Computed properties of Zn4Pb3SiAs8 (C2)

This crystal was modelled from ZnGeAs2 (I-42d) by rearranging the Zn and Ge atoms into a pattern of space group Ama2, then replacing 25% of the Ge by Si in an ordered pattern, then replacing Ge by Pb.

How was it computed?
r2SCAN: meta-GGA DFT (VASP), gave the structure
PBEsol: plane-wave DFT (GPAW), relaxed for itself
PET-OMAD-S: machine-learned potential, relaxed for itself

Computing times, on virtual CPUs of a shared Intel Xeon server
Method | k-points | One run
r2SCAN (VASP) | 5×5×4 | not given
r2SCAN (GPAW) | 5×5×4 | 34 min on 8 CPUs
PBEsol (GPAW) | 5×5×4 | 3.8 min on 8 CPUs
mBEEF (VASP) | 5×5×4 | not given
HSE06 (VASP) | 6×6×4 | not given
PET-OMAD-S | n/a | under 1 s on 1 CPU
One run is the wall time to compute the 16-atom cell from scratch, at fixed geometry with those k-points, plus any analysis of its bands, orbitals and charges, which differs between methods. HSE06 (VASP) takes its exact exchange from every second k-point along each axis.

The density of states is a broadened average over interpolated bands, and can be 20% or more from the value at the Fermi level itself.

Where are the atoms?
The crystal is monoclinic (C2). Its primitive cell in fractional coordinates:
a, b, c = 7.198, 7.198, 8.307 Å; α, β, γ = 89.89°, 90.11°, 70.24°
Zn 0.0195 0.4838 0.7414
Zn 0.4838 0.0195 0.2586
Zn 0.008 0.008 0
Zn 0.0079 0.0079 0.5
Si 0.4973 0.4973 0.5
Pb 0.4795 0.0178 0.7426
Pb 0.0178 0.4795 0.2574
Pb 0.4913 0.4913 0
As 0.6445 0.61 0.7233
As 0.1335 0.0879 0.2502
As 0.6349 0.1459 0.4825
As 0.0911 0.6471 0.9818
As 0.0879 0.1335 0.7498
As 0.61 0.6445 0.2767
As 0.6471 0.0911 0.0182
As 0.1459 0.6349 0.5175

What is known of its stability?
At 0 K, PET-OMAD-S finds no imaginary vibration at the zone centre.

What does the calculation predict?
Formation energy (eV/atom): r2SCAN gives −0.141, PBEsol gives −0.016, PET-OMAD-S gives −0.001
Volume per atom (Å³): r2SCAN gives 25.31, PBEsol gives 24.95, PET-OMAD-S gives 24.98
Bulk modulus (GPa): PET-OMAD-S gives 55
Density of states within 0.4 eV of E_F (states/eV per atom): r2SCAN gives 0.13, PBEsol gives 0.16

It has no band gap in r2SCAN.